Relaxed structures: NiSi

In NiSi, one Ni atom in 16 was replaced by Cu, Pt or Au. All runs used one cell of 32 atoms, in which the atoms and the lattice relaxed.

Cu substituting for Ni in NiSi (Pmmn), 1 in 16, relaxed in r2SCAN (doubtful: the k-mesh, or the interpolation on it, may be too coarse):
{"group": "Fmm2", "cell": {"a": 11.81, "b": 13.175, "c": 9.363}, "sites": [["Cu", "4a", 0, 0, 0.3229], ["Ni", "4a", 0, 0, 0.827], ["Ni", "8b", 0.25, 0.25, 0.3276], ["Ni", "8c", 0, 0.2493, 0.3295], ["Ni", "8d", 0.2495, 0, 0.329], ["Ni", "16e", 0.1241, 0.124, 0.1721], ["Ni", "16e", 0.1244, 0.1252, 0.6715], ["Si", "4a", 0, 0, 0.0719], ["Si", "4a", 0, 0, 0.5791], ["Si", "8b", 0.25, 0.25, 0.0791], ["Si", "8c", 0, 0.2492, 0.079], ["Si", "8d", 0.2496, 0, 0.5788], ["Si", "16e", 0.1249, 0.1251, 0.9213], ["Si", "16e", 0.1284, 0.1278, 0.4234]]}

Cu substituting for Ni in NiSi (Pmmn), 1 in 16, relaxed in PBEsol (doubtful: the k-mesh, or the interpolation on it, may be too coarse):
{"group": "Fmm2", "cell": {"a": 11.796, "b": 13.155, "c": 9.373}, "sites": [["Cu", "4a", 0, 0, 0.323], ["Ni", "4a", 0, 0, 0.827], ["Ni", "8b", 0.25, 0.25, 0.3277], ["Ni", "8c", 0, 0.2494, 0.3294], ["Ni", "8d", 0.2496, 0, 0.3289], ["Ni", "16e", 0.1241, 0.124, 0.1721], ["Ni", "16e", 0.1244, 0.1252, 0.6715], ["Si", "4a", 0, 0, 0.0724], ["Si", "4a", 0, 0, 0.5795], ["Si", "8b", 0.25, 0.25, 0.0797], ["Si", "8c", 0, 0.2492, 0.0796], ["Si", "8d", 0.2496, 0, 0.5794], ["Si", "16e", 0.1249, 0.1251, 0.9207], ["Si", "16e", 0.1281, 0.1277, 0.4228]]}

Pt substituting for Ni in NiSi (Pmmn), 1 in 16, relaxed in r2SCAN:
{"group": "I4mm", "cell": {"a": 8.901, "c": 9.36}, "sites": [["Ni", "2a", 0, 0, 0.1706], ["Ni", "4b", 0, 0.5, 0.1716], ["Ni", "8c", 0.2489, 0.2489, 0.1718], ["Ni", "8d", 0, 0.2507, 0.3277], ["Ni", "8d", 0, 0.2559, 0.8308], ["Pt", "2a", 0, 0, 0.6723], ["Si", "2a", 0, 0, 0.4132], ["Si", "2a", 0, 0, 0.9275], ["Si", "4b", 0, 0.5, 0.4214], ["Si", "8c", 0.2491, 0.2491, 0.4225], ["Si", "8d", 0, 0.2502, 0.0781], ["Si", "8d", 0, 0.2582, 0.5767]]}

Au substituting for Ni in NiSi (Pmmn), 1 in 16, relaxed in r2SCAN:
{"group": "I4mm", "cell": {"a": 8.939, "c": 9.363}, "sites": [["Au", "2a", 0, 0, 0.6756], ["Ni", "2a", 0, 0, 0.1721], ["Ni", "4b", 0, 0.5, 0.173], ["Ni", "8c", 0.2492, 0.2492, 0.1712], ["Ni", "8d", 0, 0.2501, 0.3279], ["Ni", "8d", 0, 0.2549, 0.8302], ["Si", "2a", 0, 0, 0.4118], ["Si", "2a", 0, 0, 0.933], ["Si", "4b", 0, 0.5, 0.4208], ["Si", "8c", 0.2491, 0.2491, 0.4223], ["Si", "8d", 0, 0.2499, 0.0782], ["Si", "8d", 0, 0.2645, 0.5752]]}

Au substituting for Ni in NiSi (Pmmn), 1 in 16, relaxed in PBEsol:
{"group": "I4mm", "cell": {"a": 8.912, "c": 9.383}, "sites": [["Au", "2a", 0, 0, 0.676], ["Ni", "2a", 0, 0, 0.1722], ["Ni", "4b", 0, 0.5, 0.1729], ["Ni", "8c", 0.2494, 0.2494, 0.1711], ["Ni", "8d", 0, 0.2503, 0.3277], ["Ni", "8d", 0, 0.2546, 0.8303], ["Si", "2a", 0, 0, 0.4118], ["Si", "2a", 0, 0, 0.9328], ["Si", "4b", 0, 0.5, 0.4202], ["Si", "8c", 0.2492, 0.2492, 0.4217], ["Si", "8d", 0, 0.25, 0.0789], ["Si", "8d", 0, 0.2637, 0.5756]]}
